Relaxed structures: Li2BiCl5

In Li2BiCl5, every Bi atom was replaced by P, In or Lu. Each began in the structure of Li2BiCl5, and the atoms and the lattice relaxed within its symmetry.

Li2LuCl5 (I4/m), held on the lattice of Li2BiCl5, relaxed in LDA (VASP):
{"group": "I4/m", "cell": {"a": 8.143, "c": 5.47}, "sites": [["Cl", "2b", 0, 0, 0.5], ["Cl", "8h", 0.098, 0.2953, 0], ["Li", "4d", 0, 0.5, 0.25], ["Lu", "2a", 0, 0, 0]]}
